Relaxed structures: HfZrNb2O8

Biaxial strain was applied to HfZrNb2O8 in the (001) plane. Positive strain is tensile. Indices refer to the conventional cell of the ordered crystal (Amm2). On the tetragonal axes of the simpler crystal in which Zr and Hf aren't told apart, (001) is of the type {001}. The atoms and the rest of the lattice relaxed, so that the only stress is the imposed one.

HfZrNb2O8 (Amm2), -2% biaxial strain in the (001) plane, relaxed in r2SCAN (VASP):
{"group": "Amm2", "cell": {"a": 3.494, "b": 6.985, "c": 10.347}, "sites": [["Hf", "2a", 0, 0, 0.9988], ["Nb", "4e", 0.5, 0.2483, 0.2501], ["O", "2b", 0.5, 0, 0.151], ["O", "2b", 0.5, 0, 0.3967], ["O", "2b", 0.5, 0, 0.6547], ["O", "2b", 0.5, 0, 0.8999], ["O", "4d", 0, 0.2456, 0.847], ["O", "4d", 0, 0.2484, 0.1016], ["Zr", "2a", 0, 0, 0.5013]]}

HfZrNb2O8 (Amm2), -2% biaxial strain in the (001) plane, relaxed in PBEsol (VASP):
{"group": "Amm2", "cell": {"a": 3.48, "b": 6.957, "c": 10.208}, "sites": [["Hf", "2a", 0, 0, 0.9983], ["Nb", "4e", 0.5, 0.2473, 0.2502], ["O", "2b", 0.5, 0, 0.1458], ["O", "2b", 0.5, 0, 0.3932], ["O", "2b", 0.5, 0, 0.6521], ["O", "2b", 0.5, 0, 0.8949], ["O", "4d", 0, 0.2457, 0.8507], ["O", "4d", 0, 0.2488, 0.106], ["Zr", "2a", 0, 0, 0.502]]}

HfZrNb2O8 (Amm2), -1% biaxial strain in the (001) plane, relaxed in r2SCAN (VASP):
{"group": "Amm2", "cell": {"a": 3.53, "b": 7.056, "c": 10.284}, "sites": [["Hf", "2a", 0, 0, 0.999], ["Nb", "4e", 0.5, 0.2489, 0.2501], ["O", "2b", 0.5, 0, 0.1522], ["O", "2b", 0.5, 0, 0.3971], ["O", "2b", 0.5, 0, 0.6542], ["O", "2b", 0.5, 0, 0.9003], ["O", "4d", 0, 0.2458, 0.8467], ["O", "4d", 0, 0.2483, 0.1013], ["Zr", "2a", 0, 0, 0.501]]}

HfZrNb2O8 (Amm2), -1% biaxial strain in the (001) plane, relaxed in PBEsol (VASP):
{"group": "Amm2", "cell": {"a": 3.515, "b": 7.028, "c": 10.15}, "sites": [["Hf", "2a", 0, 0, 0.999], ["Nb", "4e", 0.5, 0.2488, 0.2501], ["O", "2b", 0.5, 0, 0.1484], ["O", "2b", 0.5, 0, 0.3934], ["O", "2b", 0.5, 0, 0.6511], ["O", "2b", 0.5, 0, 0.8959], ["O", "4d", 0, 0.2461, 0.8502], ["O", "4d", 0, 0.2486, 0.1054], ["Zr", "2a", 0, 0, 0.5011]]}

HfZrNb2O8 (Amm2), +1% biaxial strain in the (001) plane, relaxed in r2SCAN (VASP):
{"group": "Amm2", "cell": {"a": 3.601, "b": 7.199, "c": 10.18}, "sites": [["Hf", "2a", 0, 0, 0.9989], ["Nb", "4e", 0.5, 0.2493, 0.25], ["O", "2b", 0.5, 0, 0.1539], ["O", "2b", 0.5, 0, 0.3983], ["O", "2b", 0.5, 0, 0.6547], ["O", "2b", 0.5, 0, 0.9013], ["O", "4d", 0, 0.2456, 0.8457], ["O", "4d", 0, 0.248, 0.1002], ["Zr", "2a", 0, 0, 0.5009]]}

HfZrNb2O8 (Amm2), +1% biaxial strain in the (001) plane, relaxed in PBEsol (VASP):
{"group": "Amm2", "cell": {"a": 3.586, "b": 7.17, "c": 10.047}, "sites": [["Hf", "2a", 0, 0, 0.9991], ["Nb", "4e", 0.5, 0.2493, 0.25], ["O", "2b", 0.5, 0, 0.1503], ["O", "2b", 0.5, 0, 0.3944], ["O", "2b", 0.5, 0, 0.6515], ["O", "2b", 0.5, 0, 0.8971], ["O", "4d", 0, 0.2459, 0.8491], ["O", "4d", 0, 0.2484, 0.1043], ["Zr", "2a", 0, 0, 0.5008]]}

HfZrNb2O8 (Amm2), +2% biaxial strain in the (001) plane, relaxed in r2SCAN (VASP):
{"group": "Amm2", "cell": {"a": 3.637, "b": 7.27, "c": 10.137}, "sites": [["Hf", "2a", 0, 0, 0.9988], ["Nb", "4e", 0.5, 0.2494, 0.25], ["O", "2b", 0.5, 0, 0.1547], ["O", "2b", 0.5, 0, 0.399], ["O", "2b", 0.5, 0, 0.6552], ["O", "2b", 0.5, 0, 0.9019], ["O", "4d", 0, 0.2454, 0.8451], ["O", "4d", 0, 0.2479, 0.0996], ["Zr", "2a", 0, 0, 0.501]]}

HfZrNb2O8 (Amm2), +2% biaxial strain in the (001) plane, relaxed in PBEsol (VASP):
{"group": "Amm2", "cell": {"a": 3.622, "b": 7.241, "c": 10.002}, "sites": [["Hf", "2a", 0, 0, 0.999], ["Nb", "4e", 0.5, 0.2495, 0.25], ["O", "2b", 0.5, 0, 0.1511], ["O", "2b", 0.5, 0, 0.3951], ["O", "2b", 0.5, 0, 0.6519], ["O", "2b", 0.5, 0, 0.8976], ["O", "4d", 0, 0.2457, 0.8485], ["O", "4d", 0, 0.2484, 0.1037], ["Zr", "2a", 0, 0, 0.5009]]}

HfZrNb2O8 (Amm2), +2% biaxial strain in the (001) plane, other dimensions held, relaxed in r2SCAN (VASP):
{"group": "Amm2", "cell": {"a": 3.637, "b": 7.27, "c": 10.229}, "sites": [["Hf", "2a", 0, 0, 0.9987], ["Nb", "4e", 0.5, 0.2494, 0.25], ["O", "2b", 0.5, 0, 0.1562], ["O", "2b", 0.5, 0, 0.4004], ["O", "2b", 0.5, 0, 0.6566], ["O", "2b", 0.5, 0, 0.9034], ["O", "4d", 0, 0.2452, 0.8436], ["O", "4d", 0, 0.2479, 0.0981], ["Zr", "2a", 0, 0, 0.5011]]}

HfZrNb2O8 (Amm2), +2% biaxial strain in the (001) plane, other dimensions held, relaxed in PBEsol (VASP):
{"group": "Amm2", "cell": {"a": 3.622, "b": 7.241, "c": 10.096}, "sites": [["Hf", "2a", 0, 0, 0.999], ["Nb", "4e", 0.5, 0.2495, 0.25], ["O", "2b", 0.5, 0, 0.1528], ["O", "2b", 0.5, 0, 0.3967], ["O", "2b", 0.5, 0, 0.6536], ["O", "2b", 0.5, 0, 0.8993], ["O", "4d", 0, 0.2455, 0.8469], ["O", "4d", 0, 0.2484, 0.102], ["Zr", "2a", 0, 0, 0.5009]]}
